Computed properties of VRh7 (P-6m2)

This crystal was built from VCo7 (P-6m2) by replacing Co by Rh.

We optimised the atoms and lattice with plane-wave r2SCAN in our DFT code, keeping the symmetry. We then ran the hybrid HSE06 (VASP) on the result. For comparison we relaxed it with PBEsol (our DFT code) and the machine-learned potential SevenNet-l3i5.

Computing times, on virtual CPUs of a shared AMD EPYC server
Method | k-points | One run
r2SCAN (our DFT code) | 8×8×9 | 48 s on 1 CPU
PBEsol (our DFT code) | 8×8×9 | 40 s on 1 CPU
TASK (VASP) | 8×8×9 | not given
r2SCAN+rVV10 (our DFT code) | 8×8×9 | 38 s on 1 CPU
HSE06 (VASP) | 6×6×8 | not given
SevenNet-l3i5 | n/a | under 1 s on 1 CPU
One run is the wall time to compute the 8-atom cell from scratch, at fixed geometry with those k-points, plus any analysis of its bands, orbitals and charges, which differs between methods. HSE06 (VASP) takes its exact exchange from every second k-point along each axis.

HSE06 tends to make a metal's bands too wide and its moments too large, so a GGA is often nearer to measurement. The density of states is a broadened average over interpolated bands, and can be 20% or more from the value at the Fermi level itself.

The crystal is hexagonal (P-6m2). Its primitive cell in POSCAR format:
VRh7
1.0
5.4032 0 0
-2.7016 4.6793 0
0 0 4.2997
V Rh
1 7
Direct
0 0 0
0.3333 0.6667 0.5
0.499 0.501 0
0.0021 0.501 0
0.499 0.9979 0
0.8333 0.1667 0.5
0.3334 0.1667 0.5
0.8333 0.6666 0.5

Property | r2SCAN | HSE06 | PBEsol | SevenNet-l3i5
Formation energy (eV/atom) | −0.194 | n/a | −0.191 | −0.199
Volume per atom (Å³) | 13.59 | n/a | 13.39 | 13.98
Bulk modulus (GPa) | 280 | n/a | 291 | 255
Density of states at E_F (states/eV per atom) | 1.14 | 0.67 | 1.15 | n/a
Shear modulus (GPa) | 121 | n/a | 131 | 76
Debye temperature from elasticity (K) | 447 | n/a | 463 | 359
Highest phonon at Γ (cm⁻¹) | n/a | n/a | 264 | 239

It has no band gap in r2SCAN, and the states at the Fermi level are mainly Rh d. It has none in HSE06 either. The hybrid HSE06 in our DFT code has no result, as its electronic state failed the program's own checks. The hybrid HISS in our DFT code has no result, as its electronic state failed the program's own checks.

At 0 K, PBEsol finds no imaginary vibration at the zone centre.